Relaxed structures: In

The crystal structure of In was changed from I4/mmm to fcc or hcp. The composition was held, and the atoms and the lattice relaxed within each structure's symmetry.

In (I4/mmm), relaxed in LDA (Quantum ESPRESSO):
{"group": "I4/mmm", "cell": {"a": 3.214, "c": 4.75}, "sites": [["In", "2a", 0, 0, 0]]}

In (I4/mmm), relaxed in r2SCAN+D3(BJ) (GPAW):
{"group": "I4/mmm", "cell": {"a": 3.26, "c": 4.806}, "sites": [["In", "2a", 0, 0, 0]]}

In (I4/mmm), relaxed in WC (SIESTA):
{"group": "I4/mmm", "cell": {"a": 3.269, "c": 4.819}, "sites": [["In", "2a", 0, 0, 0]]}

In (Fm-3m), relaxed in r2SCAN (VASP):
{"group": "Fm-3m", "cell": {"a": 4.725}, "sites": [["In", "4a", 0, 0, 0]]}

In (Fm-3m), relaxed in optPBE-vdW (VASP):
{"group": "Fm-3m", "cell": {"a": 4.83}, "sites": [["In", "4a", 0, 0, 0]]}

In (Fm-3m), relaxed in r2SCAN+D3(BJ) (GPAW):
{"group": "Fm-3m", "cell": {"a": 4.678}, "sites": [["In", "4a", 0, 0, 0]]}

In (Fm-3m), relaxed in WC (SIESTA):
{"group": "Fm-3m", "cell": {"a": 4.69}, "sites": [["In", "4a", 0, 0, 0]]}

In (P63/mmc), relaxed in optPBE-vdW (VASP):
{"group": "P6_3/mmc", "cell": {"a": 3.464, "c": 5.477}, "sites": [["In", "2c", "1/3", "2/3", 0.25]]}

In (P63/mmc), relaxed in r2SCAN+D3(BJ) (GPAW):
{"group": "P6_3/mmc", "cell": {"a": 3.343, "c": 5.323}, "sites": [["In", "2c", "1/3", "2/3", 0.25]]}

In (P63/mmc), relaxed in WC (SIESTA):
{"group": "P6_3/mmc", "cell": {"a": 3.353, "c": 5.332}, "sites": [["In", "2c", "1/3", "2/3", 0.25]]}
